Relaxed structures: Nb3Sn

In Nb3Sn, one Nb atom in 24 was replaced by Ti, Zr or Ta. All runs used one cell of 32 atoms, in which the atoms and the lattice relaxed.

Ti substituting for Nb in Nb3Sn (Pm-3n), 1 in 24, relaxed in r2SCAN (doubtful: the cells may differ in a second way, such as a distortion that only some of them made, so their differences needn't come from the stated change):
{"group": "I-4m2", "cell": {"a": 10.567, "c": 10.67}, "sites": [["Nb", "2b", 0, 0, 0.5], ["Nb", "2c", 0, 0.5, 0.25], ["Nb", "2d", 0, 0.5, 0.75], ["Nb", "4e", 0, 0, 0.252], ["Nb", "4f", 0, 0.5, 0.5008], ["Nb", "16j", 0.1227, 0.2503, 0.1267], ["Nb", "16j", 0.1231, 0.2507, 0.6256], ["Sn", "8i", 0, 0.2484, 0.876], ["Sn", "8i", 0, 0.2502, 0.3761], ["Ti", "2a", 0, 0, 0]]}

Ti substituting for Nb in Nb3Sn (Pm-3n), 1 in 24, relaxed in PBEsol (doubtful: the cells may differ in a second way, such as a distortion that only some of them made, so their differences needn't come from the stated change):
{"group": "I-4m2", "cell": {"a": 10.496, "c": 10.544}, "sites": [["Nb", "2b", 0, 0, 0.5], ["Nb", "2c", 0, 0.5, 0.25], ["Nb", "2d", 0, 0.5, 0.75], ["Nb", "4e", 0, 0, 0.2525], ["Nb", "4f", 0, 0.5, 0.5013], ["Nb", "16j", 0.1237, 0.2501, 0.1262], ["Nb", "16j", 0.1243, 0.2508, 0.6256], ["Sn", "8i", 0, 0.2481, 0.8757], ["Sn", "8i", 0, 0.2503, 0.3759], ["Ti", "2a", 0, 0, 0]]}

Ti substituting for Nb in Nb3Sn (Pm-3n), 1 in 24, relaxed in HSE06 (doubtful: the cells may differ in a second way, such as a distortion that only some of them made, so their differences needn't come from the stated change):
{"group": "I-4m2", "cell": {"a": 10.486, "c": 10.708}, "sites": [["Nb", "2b", 0, 0, 0.5], ["Nb", "2c", 0, 0.5, 0.25], ["Nb", "2d", 0, 0.5, 0.75], ["Nb", "4e", 0, 0, 0.2512], ["Nb", "4f", 0, 0.5, 0.5004], ["Nb", "16j", 0.1205, 0.2508, 0.1277], ["Nb", "16j", 0.1211, 0.2506, 0.626], ["Sn", "8i", 0, 0.2486, 0.8764], ["Sn", "8i", 0, 0.2501, 0.3766], ["Ti", "2a", 0, 0, 0]]}

Zr substituting for Nb in Nb3Sn (Pm-3n), 1 in 24, relaxed in r2SCAN:
{"group": "I-4m2", "cell": {"a": 10.664, "c": 10.58}, "sites": [["Nb", "2b", 0, 0, 0.5], ["Nb", "2c", 0, 0.5, 0.25], ["Nb", "2d", 0, 0.5, 0.75], ["Nb", "4e", 0, 0, 0.2586], ["Nb", "4f", 0, 0.5, 0.5009], ["Nb", "16j", 0.1269, 0.2512, 0.1262], ["Nb", "16j", 0.1271, 0.2499, 0.6249], ["Sn", "8i", 0, 0.2516, 0.3758], ["Sn", "8i", 0, 0.2517, 0.8741], ["Zr", "2a", 0, 0, 0]]}

Zr substituting for Nb in Nb3Sn (Pm-3n), 1 in 24, relaxed in PBEsol:
{"group": "I-4m2", "cell": {"a": 10.574, "c": 10.48}, "sites": [["Nb", "2b", 0, 0, 0.5], ["Nb", "2c", 0, 0.5, 0.25], ["Nb", "2d", 0, 0.5, 0.75], ["Nb", "4e", 0, 0, 0.2571], ["Nb", "4f", 0, 0.5, 0.5006], ["Nb", "16j", 0.1273, 0.2499, 0.6249], ["Nb", "16j", 0.1276, 0.2511, 0.1259], ["Sn", "8i", 0, 0.2513, 0.3755], ["Sn", "8i", 0, 0.2517, 0.8742], ["Zr", "2a", 0, 0, 0]]}

Zr substituting for Nb in Nb3Sn (Pm-3n), 1 in 24, relaxed in HSE06:
{"group": "I-4m2", "cell": {"a": 10.648, "c": 10.488}, "sites": [["Nb", "2b", 0, 0, 0.5], ["Nb", "2c", 0, 0.5, 0.25], ["Nb", "2d", 0, 0.5, 0.75], ["Nb", "4e", 0, 0, 0.2615], ["Nb", "4f", 0, 0.5, 0.5021], ["Nb", "16j", 0.1276, 0.2511, 0.126], ["Nb", "16j", 0.1286, 0.2496, 0.6253], ["Sn", "8i", 0, 0.2515, 0.8741], ["Sn", "8i", 0, 0.2527, 0.376], ["Zr", "2a", 0, 0, 0]]}

Ta substituting for Nb in Nb3Sn (Pm-3n), 1 in 24, relaxed in r2SCAN (doubtful: the cells may differ in a second way, such as a distortion that only some of them made, so their differences needn't come from the stated change):
{"group": "I-4m2", "cell": {"a": 10.556, "c": 10.71}, "sites": [["Nb", "2b", 0, 0, 0.5], ["Nb", "2c", 0, 0.5, 0.25], ["Nb", "2d", 0, 0.5, 0.75], ["Nb", "4e", 0, 0, 0.2514], ["Nb", "4f", 0, 0.5, 0.5002], ["Nb", "16j", 0.1219, 0.2492, 0.1246], ["Nb", "16j", 0.1222, 0.2501, 0.6249], ["Sn", "8i", 0, 0.2499, 0.8746], ["Sn", "8i", 0, 0.2503, 0.375], ["Ta", "2a", 0, 0, 0]]}

Ta substituting for Nb in Nb3Sn (Pm-3n), 1 in 24, relaxed in PBEsol (doubtful: the cells may differ in a second way, such as a distortion that only some of them made, so their differences needn't come from the stated change):
{"group": "I-4m2", "cell": {"a": 10.474, "c": 10.607}, "sites": [["Nb", "2b", 0, 0, 0.5], ["Nb", "2c", 0, 0.5, 0.25], ["Nb", "2d", 0, 0.5, 0.75], ["Nb", "4e", 0, 0, 0.2517], ["Nb", "4f", 0, 0.5, 0.5002], ["Nb", "16j", 0.122, 0.2492, 0.1246], ["Nb", "16j", 0.1223, 0.2501, 0.6249], ["Sn", "8i", 0, 0.25, 0.8745], ["Sn", "8i", 0, 0.2504, 0.375], ["Ta", "2a", 0, 0, 0]]}

Ta substituting for Nb in Nb3Sn (Pm-3n), 1 in 24, relaxed in HSE06 (doubtful: the cells may differ in a second way, such as a distortion that only some of them made, so their differences needn't come from the stated change):
{"group": "I-4m2", "cell": {"a": 10.485, "c": 10.724}, "sites": [["Nb", "2b", 0, 0, 0.5], ["Nb", "2c", 0, 0.5, 0.25], ["Nb", "2d", 0, 0.5, 0.75], ["Nb", "4e", 0, 0, 0.2512], ["Nb", "4f", 0, 0.5, 0.5002], ["Nb", "16j", 0.1205, 0.2494, 0.1247], ["Nb", "16j", 0.1206, 0.25, 0.6248], ["Sn", "8i", 0, 0.2501, 0.8746], ["Sn", "8i", 0, 0.2503, 0.375], ["Ta", "2a", 0, 0, 0]]}
